Relaxed structures: LiBi

Films of LiBi with (110) faces were cut to different thicknesses. Each has the bulk's composition, and bare surfaces. The in-plane lattice was held at the bulk's, and all atoms relaxed.

LiBi (P4/mmm), relaxed in AM05 (SIESTA):
{"group": "P4/mmm", "cell": {"a": 3.374, "c": 4.15}, "sites": [["Bi", "1a", 0, 0, 0], ["Li", "1d", 0.5, 0.5, 0.5]]}

The (110) surface of LiBi (P4/mmm), 4.7 Å film, relaxed in PBEsol (GPAW):
4
Lattice="4.1629 0 0 0 4.7105 0 0 0 15.356" pbc="T T F"
Li 2.081 0 6.644
Bi 0 2.355 6.672
Bi 0 0 8.684
Li 2.081 2.355 8.712

The (110) surface of LiBi (P4/mmm), 4.7 Å film, relaxed in AM05 (SIESTA):
4
Lattice="4.1529 0 0 0 4.7698 0 0 0 15.356" pbc="T T F"
Li 2.076 0 6.642
Bi 0 2.385 6.647
Bi 0 0 8.71
Li 2.076 2.385 8.714

The (110) surface of LiBi (P4/mmm), 9.4 Å film, relaxed in PBEsol (GPAW):
8
Lattice="4.1629 0 0 0 4.7105 0 0 0 20.0681" pbc="T T F"
Li 2.081 0 6.62
Bi 0 2.355 6.625
Bi 0 0 8.777
Li 2.081 2.355 8.851
Li 2.081 0 11.217
Bi 0 2.355 11.291
Bi 0 0 13.444
Li 2.081 2.355 13.448

The (110) surface of LiBi (P4/mmm), 9.4 Å film, relaxed in AM05 (SIESTA):
8
Lattice="4.1529 0 0 0 4.7698 0 0 0 20.0681" pbc="T T F"
Li 2.076 0 6.576
Bi 0 2.385 6.564
Bi 0 0 8.787
Li 2.076 2.385 8.839
Li 2.076 0 11.229
Bi 0 2.385 11.281
Bi 0 0 13.504
Li 2.076 2.385 13.492

The (110) surface of LiBi (P4/mmm), 14.1 Å film, relaxed in PBEsol (GPAW):
12
Lattice="4.1629 0 0 0 4.7105 0 0 0 24.7802" pbc="T T F"
Li 2.081 0 6.616
Bi 0 2.355 6.589
Bi 0 0 8.823
Li 2.081 2.355 8.85
Li 2.081 0 11.213
Bi 0 2.355 11.245
Bi 0 0 13.535
Li 2.081 2.355 13.567
Li 2.081 0 15.931
Bi 0 2.355 15.957
Bi 0 0 18.191
Li 2.081 2.355 18.164

The (110) surface of LiBi (P4/mmm), 14.1 Å film, relaxed in AM05 (SIESTA):
12
Lattice="4.1529 0 0 0 4.7698 0 0 0 24.7802" pbc="T T F"
Li 2.076 0 6.532
Bi 0 2.385 6.469
Bi 0 0 8.794
Li 2.076 2.385 8.788
Li 2.076 0 11.2
Bi 0 2.385 11.203
Bi 0 0 13.577
Li 2.076 2.385 13.581
Li 2.076 0 15.992
Bi 0 2.385 15.986
Li 2.076 2.385 18.249
Bi 0 0 18.311

The (110) surface of LiBi (P4/mmm), 18.8 Å film, relaxed in PBEsol (GPAW):
16
Lattice="4.1629 0 0 0 4.7105 0 0 0 29.4923" pbc="T T F"
Li 2.081 0 6.613
Bi 0 2.355 6.606
Bi 0 0 8.831
Li 2.081 2.355 8.879
Li 2.081 0 11.233
Bi 0 2.355 11.23
Li 2.081 2.355 13.535
Bi 0 0 13.594
Bi 0 2.355 15.898
Li 2.081 0 15.957
Bi 0 0 18.262
Li 2.081 2.355 18.259
Li 2.081 0 20.613
Bi 0 2.355 20.661
Bi 0 0 22.886
Li 2.081 2.355 22.88

The (110) surface of LiBi (P4/mmm), 18.8 Å film, relaxed in AM05 (SIESTA):
16
Lattice="4.1529 0 0 0 4.7698 0 0 0 29.4923" pbc="T T F"
Li 2.076 0 6.502
Bi 0 2.385 6.471
Bi 0 0 8.767
Li 2.076 2.385 8.786
Li 2.076 0 11.192
Bi 0 2.385 11.165
Li 2.076 2.385 13.513
Bi 0 0 13.602
Bi 0 2.385 15.891
Li 2.076 0 15.979
Bi 0 0 18.327
Li 2.076 2.385 18.3
Li 2.076 0 20.706
Bi 0 2.385 20.725
Bi 0 0 23.021
Li 2.076 2.385 22.99
